Orthorhombic Ce2Co3IrB4C2 from first principles

Ce2Co3IrB4C2 was derived from CeIr2B2C (I4/mmm) by replacing 75% of the Ir by Co in an ordered pattern.

Structure relaxed by r2SCAN in the program VASP. Relaxed separately: PBEsol (VASP), the machine-learned potential MACE-MPA-0 and SG4 (VASP).

Computing times, on virtual CPUs of a shared Intel Xeon server
Method | k-points | One run
r2SCAN (VASP) | 6×6×6 | 6.6 min on 8 CPUs
PBEsol (VASP) | 6×6×6 | 1.8 min on 8 CPUs
SG4 (VASP) | 6×6×6 | 4 min on 4 CPUs
MACE-MPA-0 | n/a | under 1 s on 1 CPU
One run is the wall time to compute the 12-atom cell from scratch, at fixed geometry with those k-points, plus any analysis of its bands, orbitals and charges, which differs between methods.

The properties listed below are for a state with no moment on Co. The formation energy's elemental references include diamond-cubic C. SG4 is a GGA for solids, built on the semiclassical atom's expansion to fourth order. The density of states is a broadened average over interpolated bands, and can be 20% or more from the value at the Fermi level itself.

data_Ce2Co3IrB4C2
_symmetry_space_group_name_H-M 'C222'
_symmetry_Int_Tables_number 21
_cell_length_a 5.171
_cell_length_b 10.168
_cell_length_c 5.175
_cell_angle_alpha 90
_cell_angle_beta 90
_cell_angle_gamma 90
loop_
_atom_site_label
_atom_site_fract_x
_atom_site_fract_y
_atom_site_fract_z
B1 0.2437 0.0999 0.2412
C1 0.25 0.25 0.2409
Ce1 0.25 0.25 0.7482
Co1 0 0 0.5
Co2 0 0.5 0
Ir1 0 0.5 0.5
Co3 0 0 0

At 0 K, MACE-MPA-0 finds no imaginary vibration in a supercell of 48 atoms. Its r2SCAN energy of mixing from CeIr2B2C and CeCo2B2C in the I4/mmm structure is −3 meV/atom.

Method | Formation energy (eV/atom) | Volume per atom (Å³) | Bulk modulus (GPa) | Density of states within 0.4 eV of E_F (states/eV per atom)
r2SCAN | −0.513 | 11.34 | n/a | 0.77
PBEsol | −0.517 | 11.13 | n/a | 0.91
MACE-MPA-0 | −0.533 | 11.32 | 185 | n/a
SG4 | n/a | 11.10 | n/a | 0.89

It has no band gap in r2SCAN, and the states at the Fermi level are mainly Ce f and Co d.